Relaxed structures: Cd2SnSe2S2

In Cd2SnSe2S2, every Sn atom was replaced by Ti or Pb. Each began in the structure of Cd2SnSe2S2, and the atoms and the lattice relaxed within its symmetry.

Cd2SnSe2S2 (Fmm2), relaxed in LAK (VASP):
{"group": "Fmm2", "cell": {"a": 8.516, "b": 8.736, "c": 11.169}, "sites": [["Cd", "8b", 0.25, 0.25, 0.2541], ["S", "8c", 0, 0.2379, 0.8856], ["Se", "8d", 0.2398, 0, 0.6113], ["Sn", "4a", 0, 0, 0.9979]]}

Cd2TiSe2S2 (Fmm2), relaxed in PBEsol (our DFT code):
{"group": "Fmm2", "cell": {"a": 8.143, "b": 8.396, "c": 10.762}, "sites": [["Cd", "8b", 0.25, 0.25, 0.2534], ["S", "8c", 0, 0.233, 0.8914], ["Se", "8d", 0.2448, 0, 0.607], ["Ti", "4a", 0, 0, 0.9964]]}

Cd2TiSe2S2 (Fmm2), relaxed in LAK (VASP):
{"group": "Fmm2", "cell": {"a": 8.406, "b": 8.692, "c": 11.022}, "sites": [["Cd", "8b", 0.25, 0.25, 0.2532], ["S", "8c", 0, 0.225, 0.8892], ["Se", "8d", 0.2473, 0, 0.1094], ["Ti", "4a", 0, 0, 0.9964]]}

Cd2PbSe2S2 (Fmm2), relaxed in PBEsol (our DFT code):
{"group": "Fmm2", "cell": {"a": 8.064, "b": 8.303, "c": 11.458}, "sites": [["Cd", "8b", 0.25, 0.25, 0.2531], ["Pb", "4a", 0, 0, 0.9988], ["S", "8c", 0, 0.2383, 0.3844], ["Se", "8d", 0.2139, 0, 0.6131]]}

Cd2PbSe2S2 (Fmm2), relaxed in LAK (VASP):
{"group": "Fmm2", "cell": {"a": 8.455, "b": 8.64, "c": 11.616}, "sites": [["Cd", "8b", 0.25, 0.25, 0.2543], ["Pb", "4a", 0, 0, 0.9995], ["S", "8c", 0, 0.249, 0.3816], ["Se", "8d", 0.2264, 0, 0.6143]]}

Cd2TiSe2S2 (Fmm2), held on the lattice of Cd2SnSe2S2, relaxed in r2SCAN (our DFT code):
{"group": "Fmm2", "cell": {"a": 8.404, "b": 8.604, "c": 10.98}, "sites": [["Cd", "8b", 0.25, 0.25, 0.2541], ["S", "8c", 0, 0.2244, 0.8867], ["Se", "8d", 0.2434, 0, 0.1114], ["Ti", "4a", 0, 0, 0.9957]]}

Cd2TiSe2S2 (Fmm2), held on the lattice of Cd2SnSe2S2, relaxed in PBEsol (our DFT code):
{"group": "Fmm2", "cell": {"a": 8.215, "b": 8.444, "c": 10.963}, "sites": [["Cd", "8b", 0.25, 0.25, 0.2538], ["S", "8c", 0, 0.2288, 0.8887], ["Se", "8d", 0.2499, 0, 0.1094], ["Ti", "4a", 0, 0, 0.9961]]}

Cd2TiSe2S2 (Fmm2), held on the lattice of Cd2SnSe2S2, relaxed in LAK (VASP):
{"group": "Fmm2", "cell": {"a": 8.516, "b": 8.737, "c": 11.168}, "sites": [["Cd", "8b", 0.25, 0.25, 0.254], ["S", "8c", 0, 0.2217, 0.8869], ["Se", "8d", 0.2421, 0, 0.1111], ["Ti", "4a", 0, 0, 0.996]]}
